Cubic Sr8IrRu3 from first principles

Sr8IrRu3 was built from Sr2Ir (Fm-3m) by replacing 75% of the Ir by Ru in an ordered pattern.

How was it computed?
r2SCAN: meta-GGA DFT (our DFT code), gave the structure
HSE06: hybrid DFT (our DFT code), relaxed for itself
PBEsol: plane-wave DFT (our DFT code), relaxed for itself
PET-OMat-S: machine-learned potential, relaxed for itself

Computing times, on virtual CPUs of a shared AMD EPYC server
Method | k-points | One run
r2SCAN (our DFT code) | 5×5×5 | 59 s on 1 CPU
PBEsol (our DFT code) | 5×5×5 | 25 s on 1 CPU
LAK (VASP) | 5×5×5 | not given
OFR2 (VASP) | 5×5×5 | not given
HSE06 (our DFT code) | 5×5×5 | 39 s on 8 CPUs
PET-OMat-S | n/a | under 1 s on 1 CPU
One run is the wall time to compute the 12-atom cell from scratch, at fixed geometry with those k-points, plus any analysis of its bands, orbitals and charges, which differs between methods.

HSE06 tends to make a metal's bands too wide and its moments too large, so a GGA is often nearer to measurement. The density of states is a broadened average over interpolated bands, and can be 20% or more from the value at the Fermi level itself.

Where are the atoms?
The crystal is cubic (Pm-3m). Its primitive cell in POSCAR format:
Sr8IrRu3
1.0
-7.218 0 0
0 0 7.218
0 7.218 0
Sr Ir Ru
8 1 3
Direct
0.7501 0.2499 0.2499
0.7501 0.7501 0.7501
0.2499 0.2499 0.7501
0.2499 0.7501 0.2499
0.2499 0.7501 0.7501
0.2499 0.2499 0.2499
0.7501 0.7501 0.2499
0.7501 0.2499 0.7501
0 0 0
0 0.5 0.5
0.5 0 0.5
0.5 0.5 0

What does the calculation predict?
Property | r2SCAN | HSE06 | PBEsol | PET-OMat-S
Formation energy (eV/atom) | 0.385 | 0.447 | 0.428 | 0.385
Volume per atom (Å³) | 31.34 | 31.44 | 30.11 | 32.17
Bulk modulus (GPa) | n/a | 35 | 37 | 31
Density of states within 0.4 eV of E_F (states/eV per atom) | 0.86 | 0.44 | 0.87 | n/a
Shear modulus (GPa) | n/a | 15 | 16 | 15
Debye temperature from elasticity (K) | n/a | 177 | 182 | 179

It has no band gap in r2SCAN, and the states at the Fermi level are mainly Sr s and Ru d. It has none in HSE06 either.

What is known of its stability?
At 0 K, r2SCAN finds it unstable, with imaginary vibration at the zone centre (down to 56i cm⁻¹). In r2SCAN it is unstable against its elements.